Relaxed structures: NbWS4

In NbWS4, every W atom was replaced by Mo or Sn. Each began in the structure of NbWS4, and the atoms and the lattice relaxed within its symmetry.

NbSnS4 (P-6m2), unstable to distortion according to a learned potential, relaxed in rev-vdW-DF2 (VASP):
{"group": "P-6m2", "cell": {"a": 3.462, "c": 11.935}, "sites": [["Nb", "1a", 0, 0, 0], ["S", "2g", 0, 0, 0.3623], ["S", "2h", "1/3", "2/3", 0.1273], ["Sn", "1d", "1/3", "2/3", 0.5]]}
